Relaxed structures: Li3NdBi2

Films of Li3NdBi2 with (11-20) faces were cut to different thicknesses. Each has the bulk's composition, and bare surfaces. The in-plane lattice was held at the bulk's, and all atoms relaxed.

The (11-20) surface of Li3NdBi2 (P-3m1), 4.7 Å film, spin-polarized, relaxed in PBEsol:
12
Lattice="7.3604 0 0 0 8.0669 0 0 0 15.3287" pbc="T T F"
Li 6.251 1.122 6.173
Li 1.11 6.945 6.173
Bi 1.683 1.656 6.516
Bi 5.677 6.411 6.516
Li 0 4.033 6.86
Nd 3.68 4.033 7.071
Nd 3.68 0 8.257
Li 0 0 8.469
Bi 5.677 2.378 8.813
Bi 1.683 5.689 8.813
Li 1.11 2.911 9.155
Li 6.251 5.156 9.155
